Relaxed structures: Au2InAlS2Se2

In Au2InAlS2Se2, a fraction x of the Au atoms was replaced by Ag. Every composition used one cell of 8 atoms with 2 of these sites, and the atoms and the lattice relaxed.

Au2InAlS2Se2 (C2), relaxed in OFR2 (VASP):
{"group": "C2", "cell": {"a": 8.114, "b": 11.681, "c": 5.6, "beta": 133.41}, "sites": [["Al", "2b", 0, 0.6937, 0.5], ["Au", "2a", 0, 0.0611, 0], ["Au", "2b", 0, 0.2903, 0.5], ["In", "2a", 0, 0.4439, 0], ["S", "4c", 0.2123, 0.6002, 0.9821], ["Se", "4c", 0.1861, 0.8418, 0.4478]]}

Au2InAlS2Se2 (C2), relaxed in r2SCANh (our DFT code):
{"group": "C2", "cell": {"a": 8.164, "b": 11.662, "c": 5.719, "beta": 132.96}, "sites": [["Al", "2b", 0, 0.6948, 0.5], ["Au", "2a", 0, 0.0615, 0], ["Au", "2b", 0, 0.2905, 0.5], ["In", "2a", 0, 0.4461, 0], ["S", "4c", 0.2047, 0.5989, 0.9635], ["Se", "4c", 0.1959, 0.8412, 0.4662]]}

AgAuInAlS2Se2 (C2), relaxed in PBEsol (our DFT code):
{"group": "C2", "cell": {"a": 8.097, "b": 11.338, "c": 5.696, "beta": 133.62}, "sites": [["Ag", "2a", 0, 0.9959, 0], ["Al", "2b", 0, 0.254, 0.5], ["Au", "2b", 0, 0.813, 0.5], ["In", "2a", 0, 0.5104, 0], ["S", "4c", 0.2175, 0.3799, 0.4895], ["Se", "4c", 0.2435, 0.1468, 0.9969]]}

AgAuInAlS2Se2 (C2), relaxed in r2SCAN (our DFT code):
{"group": "C2", "cell": {"a": 8.112, "b": 11.441, "c": 5.682, "beta": 132.31}, "sites": [["Ag", "2a", 0, 0.9883, 0], ["Al", "2b", 0, 0.248, 0.5], ["Au", "2b", 0, 0.8322, 0.5], ["In", "2a", 0, 0.5111, 0], ["S", "4c", 0.2061, 0.3783, 0.4774], ["Se", "4c", 0.2403, 0.1453, 0.9891]]}

AgAuInAlS2Se2 (C2), relaxed in OFR2 (VASP):
{"group": "C2", "cell": {"a": 8.09, "b": 11.369, "c": 5.661, "beta": 132.98}, "sites": [["Ag", "2a", 0, 0.9931, 0], ["Al", "2b", 0, 0.249, 0.5], ["Au", "2b", 0, 0.8252, 0.5], ["In", "2a", 0, 0.5102, 0], ["S", "4c", 0.2106, 0.3786, 0.4846], ["Se", "4c", 0.2442, 0.1461, 0.9971]]}

AgAuInAlS2Se2 (C2), relaxed in r2SCANh (our DFT code):
{"group": "C2", "cell": {"a": 8.119, "b": 11.394, "c": 5.696, "beta": 132.46}, "sites": [["Ag", "2a", 0, 0.9893, 0], ["Al", "2b", 0, 0.2491, 0.5], ["Au", "2b", 0, 0.83, 0.5], ["In", "2a", 0, 0.5111, 0], ["S", "4c", 0.206, 0.3784, 0.4759], ["Se", "4c", 0.2404, 0.1453, 0.987]]}

Ag2InAlS2Se2 (C2), relaxed in OFR2 (VASP):
{"group": "C2", "cell": {"a": 8.286, "b": 11.105, "c": 5.793, "beta": 134.0}, "sites": [["Ag", "2a", 0, 0.9958, 0], ["Ag", "2b", 0, 0.78, 0.5], ["Al", "2b", 0, 0.2703, 0.5], ["In", "2a", 0, 0.5164, 0], ["S", "4c", 0.2179, 0.3839, 0.482], ["Se", "4c", 0.2316, 0.1483, 0.9727]]}

Ag2InAlS2Se2 (C2), relaxed in r2SCANh (our DFT code):
{"group": "C2", "cell": {"a": 8.382, "b": 11.076, "c": 5.858, "beta": 134.05}, "sites": [["Ag", "2a", 0, 0.9961, 0], ["Ag", "2b", 0, 0.7796, 0.5], ["Al", "2b", 0, 0.2707, 0.5], ["In", "2a", 0, 0.516, 0], ["S", "4c", 0.213, 0.3841, 0.4773], ["Se", "4c", 0.2321, 0.1481, 0.9671]]}
